Relaxed structures: PbO2

A uniaxial stress strained PbO2 along [100]. Positive strain is tensile. The atoms and the rest of the lattice relaxed, so that the only stress is the imposed one.

PbO2 (P42/mnm), relaxed in LDA (VASP):
{"group": "P4_2/mnm", "cell": {"a": 4.979, "c": 3.41}, "sites": [["O", "4f", 0.1925, 0.8075, 0.5], ["Pb", "2a", 0, 0, 0]]}

PbO2 (P42/mnm), relaxed in SOGGA (VASP):
{"group": "P4_2/mnm", "cell": {"a": 4.986, "c": 3.406}, "sites": [["O", "4f", 0.1924, 0.8076, 0.5], ["Pb", "2a", 0, 0, 0]]}

PbO2 (P42/mnm), relaxed in B3LYP (VASP):
{"group": "P4_2/mnm", "cell": {"a": 5.045, "c": 3.414}, "sites": [["O", "4f", 0.1924, 0.8076, 0.5], ["Pb", "2a", 0, 0, 0]]}

PbO2 (P42/mnm), -1.5% uniaxial strain along [100], relaxed in r2SCAN (our DFT code):
{"group": "Pnnm", "cell": {"a": 4.911, "b": 5.031, "c": 3.414}, "sites": [["O", "4g", 0.1967, 0.811, 0.5], ["Pb", "2a", 0, 0, 0]]}

PbO2 (P42/mnm), -1.5% uniaxial strain along [100], relaxed in PBEsol (our DFT code):
{"group": "Pnnm", "cell": {"a": 4.923, "b": 5.045, "c": 3.418}, "sites": [["O", "4g", 0.1946, 0.8099, 0.5], ["Pb", "2a", 0, 0, 0]]}

PbO2 (P42/mnm), -1.5% uniaxial strain along [100], relaxed in LDA (VASP) (doubtful: the cells may differ in a second way, such as a distortion that only some of them made, so their differences needn't come from the stated change):
{"group": "Pnnm", "cell": {"a": 4.904, "b": 5.015, "c": 3.407}, "sites": [["O", "4g", 0.2189, 0.8335, 0.5], ["Pb", "2a", 0, 0, 0]]}

PbO2 (P42/mnm), -1.5% uniaxial strain along [100], relaxed in SOGGA (VASP) (doubtful: the cells may differ in a second way, such as a distortion that only some of them made, so their differences needn't come from the stated change):
{"group": "Pnnm", "cell": {"a": 4.911, "b": 5.033, "c": 3.408}, "sites": [["O", "4g", 0.2113, 0.826, 0.5], ["Pb", "2a", 0, 0, 0]]}

PbO2 (P42/mnm), -1.5% uniaxial strain along [100], relaxed in r2SCAN+rVV10 (VASP) (doubtful: the cells may differ in a second way, such as a distortion that only some of them made, so their differences needn't come from the stated change):
{"group": "Pnnm", "cell": {"a": 4.917, "b": 5.038, "c": 3.41}, "sites": [["O", "4g", 0.215, 0.8288, 0.5], ["Pb", "2a", 0, 0, 0]]}

PbO2 (P42/mnm), -1.5% uniaxial strain along [100], relaxed in HSE06 (our DFT code):
{"group": "Pnnm", "cell": {"a": 4.909, "b": 5.028, "c": 3.354}, "sites": [["O", "4g", 0.1971, 0.8126, 0.5], ["Pb", "2a", 0, 0, 0]]}

PbO2 (P42/mnm), -1.5% uniaxial strain along [100], relaxed in B3LYP (VASP):
{"group": "Pnnm", "cell": {"a": 4.969, "b": 5.104, "c": 3.411}, "sites": [["O", "4g", 0.2017, 0.8167, 0.5], ["Pb", "2a", 0, 0, 0]]}

PbO2 (P42/mnm), -0.75% uniaxial strain along [100], relaxed in r2SCAN (our DFT code):
{"group": "Pnnm", "cell": {"a": 4.948, "b": 5.008, "c": 3.409}, "sites": [["O", "4g", 0.1946, 0.809, 0.5], ["Pb", "2a", 0, 0, 0]]}

PbO2 (P42/mnm), -0.75% uniaxial strain along [100], relaxed in PBEsol (our DFT code):
{"group": "Pnnm", "cell": {"a": 4.96, "b": 5.021, "c": 3.414}, "sites": [["O", "4g", 0.1935, 0.8087, 0.5], ["Pb", "2a", 0, 0, 0]]}

PbO2 (P42/mnm), -0.75% uniaxial strain along [100], relaxed in LDA (VASP):
{"group": "Pnnm", "cell": {"a": 4.942, "b": 5.009, "c": 3.412}, "sites": [["O", "4g", 0.1956, 0.8107, 0.5], ["Pb", "2a", 0, 0, 0]]}

PbO2 (P42/mnm), -0.75% uniaxial strain along [100], relaxed in SOGGA (VASP):
{"group": "Pnnm", "cell": {"a": 4.948, "b": 5.012, "c": 3.41}, "sites": [["O", "4g", 0.1952, 0.8105, 0.5], ["Pb", "2a", 0, 0, 0]]}

PbO2 (P42/mnm), -0.75% uniaxial strain along [100], relaxed in r2SCAN+rVV10 (VASP) (doubtful: the cells may differ in a second way, such as a distortion that only some of them made, so their differences needn't come from the stated change):
{"group": "Pnnm", "cell": {"a": 4.954, "b": 5.013, "c": 3.409}, "sites": [["O", "4g", 0.2129, 0.8272, 0.5], ["Pb", "2a", 0, 0, 0]]}

PbO2 (P42/mnm), -0.75% uniaxial strain along [100], relaxed in HSE06 (our DFT code):
{"group": "Pnnm", "cell": {"a": 4.947, "b": 5.006, "c": 3.349}, "sites": [["O", "4g", 0.1942, 0.81, 0.5], ["Pb", "2a", 0, 0, 0]]}

PbO2 (P42/mnm), -0.75% uniaxial strain along [100], relaxed in B3LYP (VASP):
{"group": "Pnnm", "cell": {"a": 5.007, "b": 5.082, "c": 3.407}, "sites": [["O", "4g", 0.1997, 0.8151, 0.5], ["Pb", "2a", 0, 0, 0]]}

PbO2 (P42/mnm), +0.75% uniaxial strain along [100], relaxed in r2SCAN (our DFT code):
{"group": "Pnnm", "cell": {"a": 4.963, "b": 5.023, "c": 3.4}, "sites": [["O", "4g", 0.1943, 0.8088, 0.5], ["Pb", "2a", 0, 0, 0]]}

PbO2 (P42/mnm), +0.75% uniaxial strain along [100], relaxed in PBEsol (our DFT code):
{"group": "Pnnm", "cell": {"a": 4.974, "b": 5.035, "c": 3.405}, "sites": [["O", "4g", 0.1933, 0.8086, 0.5], ["Pb", "2a", 0, 0, 0]]}

PbO2 (P42/mnm), +0.75% uniaxial strain along [100], relaxed in LDA (VASP) (doubtful: the cells may differ in a second way, such as a distortion that only some of them made, so their differences needn't come from the stated change):
{"group": "Pnnm", "cell": {"a": 4.926, "b": 5.016, "c": 3.401}, "sites": [["O", "4g", 0.2179, 0.8326, 0.5], ["Pb", "2a", 0, 0, 0]]}

PbO2 (P42/mnm), +0.75% uniaxial strain along [100], relaxed in SOGGA (VASP):
{"group": "Pnnm", "cell": {"a": 4.961, "b": 5.023, "c": 3.402}, "sites": [["O", "4g", 0.1949, 0.8101, 0.5], ["Pb", "2a", 0, 0, 0]]}

PbO2 (P42/mnm), +0.75% uniaxial strain along [100], relaxed in r2SCAN+rVV10 (VASP):
{"group": "Pnnm", "cell": {"a": 4.963, "b": 5.029, "c": 3.409}, "sites": [["O", "4g", 0.1963, 0.8104, 0.5], ["Pb", "2a", 0, 0, 0]]}

PbO2 (P42/mnm), +0.75% uniaxial strain along [100], relaxed in HSE06 (our DFT code):
{"group": "Pnnm", "cell": {"a": 4.962, "b": 5.022, "c": 3.341}, "sites": [["O", "4g", 0.1939, 0.8098, 0.5], ["Pb", "2a", 0, 0, 0]]}

PbO2 (P42/mnm), +0.75% uniaxial strain along [100], relaxed in B3LYP (VASP):
{"group": "Pnnm", "cell": {"a": 5.024, "b": 5.083, "c": 3.401}, "sites": [["O", "4g", 0.199, 0.8146, 0.5], ["Pb", "2a", 0, 0, 0]]}

PbO2 (P42/mnm), +1.5% uniaxial strain along [100], relaxed in r2SCAN (our DFT code):
{"group": "Pnnm", "cell": {"a": 4.94, "b": 5.06, "c": 3.395}, "sites": [["O", "4g", 0.1963, 0.8107, 0.5], ["Pb", "2a", 0, 0, 0]]}

PbO2 (P42/mnm), +1.5% uniaxial strain along [100], relaxed in PBEsol (our DFT code):
{"group": "Pnnm", "cell": {"a": 4.951, "b": 5.073, "c": 3.401}, "sites": [["O", "4g", 0.1945, 0.8098, 0.5], ["Pb", "2a", 0, 0, 0]]}

PbO2 (P42/mnm), +1.5% uniaxial strain along [100], relaxed in LDA (VASP) (doubtful: the cells may differ in a second way, such as a distortion that only some of them made, so their differences needn't come from the stated change):
{"group": "Pnnm", "cell": {"a": 4.903, "b": 5.054, "c": 3.397}, "sites": [["O", "4g", 0.2175, 0.8314, 0.5], ["Pb", "2a", 0, 0, 0]]}

PbO2 (P42/mnm), +1.5% uniaxial strain along [100], relaxed in SOGGA (VASP) (doubtful: the cells may differ in a second way, such as a distortion that only some of them made, so their differences needn't come from the stated change):
{"group": "Pnnm", "cell": {"a": 4.923, "b": 5.06, "c": 3.396}, "sites": [["O", "4g", 0.2106, 0.8251, 0.5], ["Pb", "2a", 0, 0, 0]]}

PbO2 (P42/mnm), +1.5% uniaxial strain along [100], relaxed in r2SCAN+rVV10 (VASP) (doubtful: the cells may differ in a second way, such as a distortion that only some of them made, so their differences needn't come from the stated change):
{"group": "Pnnm", "cell": {"a": 4.921, "b": 5.067, "c": 3.401}, "sites": [["O", "4g", 0.2138, 0.8272, 0.5], ["Pb", "2a", 0, 0, 0]]}

PbO2 (P42/mnm), +1.5% uniaxial strain along [100], relaxed in HSE06 (our DFT code):
{"group": "Pnnm", "cell": {"a": 4.94, "b": 5.059, "c": 3.337}, "sites": [["O", "4g", 0.1959, 0.8119, 0.5], ["Pb", "2a", 0, 0, 0]]}

PbO2 (P42/mnm), +1.5% uniaxial strain along [100], relaxed in B3LYP (VASP):
{"group": "Pnnm", "cell": {"a": 5.004, "b": 5.121, "c": 3.395}, "sites": [["O", "4g", 0.2007, 0.8163, 0.5], ["Pb", "2a", 0, 0, 0]]}

PbO2 (P42/mnm), +1.5% uniaxial strain along [100], other dimensions held, relaxed in r2SCAN (our DFT code):
{"group": "Pnnm", "cell": {"a": 4.985, "b": 5.06, "c": 3.405}, "sites": [["O", "4g", 0.194, 0.8092, 0.5], ["Pb", "2a", 0, 0, 0]]}

PbO2 (P42/mnm), +1.5% uniaxial strain along [100], other dimensions held, relaxed in PBEsol (our DFT code):
{"group": "Pnnm", "cell": {"a": 4.998, "b": 5.073, "c": 3.409}, "sites": [["O", "4g", 0.1934, 0.8095, 0.5], ["Pb", "2a", 0, 0, 0]]}

PbO2 (P42/mnm), +1.5% uniaxial strain along [100], other dimensions held, relaxed in LDA (VASP):
{"group": "Pnnm", "cell": {"a": 4.979, "b": 5.054, "c": 3.41}, "sites": [["O", "4g", 0.1947, 0.8099, 0.5], ["Pb", "2a", 0, 0, 0]]}

PbO2 (P42/mnm), +1.5% uniaxial strain along [100], other dimensions held, relaxed in SOGGA (VASP):
{"group": "Pnnm", "cell": {"a": 4.986, "b": 5.06, "c": 3.406}, "sites": [["O", "4g", 0.1962, 0.8124, 0.5], ["Pb", "2a", 0, 0, 0]]}

PbO2 (P42/mnm), +1.5% uniaxial strain along [100], other dimensions held, relaxed in r2SCAN+rVV10 (VASP):
{"group": "Pnnm", "cell": {"a": 4.992, "b": 5.067, "c": 3.413}, "sites": [["O", "4g", 0.1962, 0.8106, 0.5], ["Pb", "2a", 0, 0, 0]]}

PbO2 (P42/mnm), +1.5% uniaxial strain along [100], other dimensions held, relaxed in HSE06 (our DFT code):
{"group": "Pnnm", "cell": {"a": 4.984, "b": 5.059, "c": 3.345}, "sites": [["O", "4g", 0.1943, 0.8111, 0.5], ["Pb", "2a", 0, 0, 0]]}

PbO2 (P42/mnm), +1.5% uniaxial strain along [100], other dimensions held, relaxed in B3LYP (VASP):
{"group": "Pnnm", "cell": {"a": 5.045, "b": 5.121, "c": 3.414}, "sites": [["O", "4g", 0.1977, 0.8142, 0.5], ["Pb", "2a", 0, 0, 0]]}
